Trigonal Sn2AsBr from first principles

This crystal was built from Pb2AsBr (R-3m; itself made from PbTe by substitution) by replacing Pb by Sn.

How was it computed?
The geometry is from r2SCAN (VASP, 500 eV cutoff) under symmetry constraints. Values from PBEsol (VASP) and the machine-learned potential PET-MAD-S 1.6 follow a separate relaxation.

Computing times, on virtual CPUs of a shared server
Method | k-points | One run
r2SCAN (VASP) | 11×11×11 | not given
r2SCAN (GPAW) | 11×11×11 | 11 min on 8 CPUs
PBEsol (VASP) | 11×11×11 | not given
LAK (VASP) | 11×11×11 | not given
PET-MAD-S 1.6 | n/a | under 1 s on 1 CPU
One run is the wall time to compute the 4-atom cell from scratch, at fixed geometry with those k-points, plus any analysis of its bands, orbitals and charges, which differs between methods.

The formation energy's elemental references include the Br2 molecule.

Where are the atoms?
The crystal is trigonal (R-3m). Its primitive cell in extended XYZ format, in Å:
4
Lattice="-4.2536 0 0 2.1268 -3.6837 0 2.1268 1.2279 7.3739" pbc="T T T"
As 0 0 0
Br 2.127 -1.228 3.687
Sn 0 -2.456 1.54
Sn 0 0 5.834

Sn has 3 As at 2.90 and 3 Br at 3.26 Å.

What does the calculation predict?
Property | Method and value
Formation energy (eV/atom) | r2SCAN gives −0.307, PBEsol gives −0.342, PET-MAD-S 1.6 gives −0.313
Volume per atom (Å³) | r2SCAN gives 28.89, PBEsol gives 27.69, PET-MAD-S 1.6 gives 29.19
Bulk modulus (GPa) | PET-MAD-S 1.6 gives 38

It has no band gap in r2SCAN.

What is known of its stability?
At 0 K, PET-MAD-S 1.6 finds a vibration that is very soft or unstable.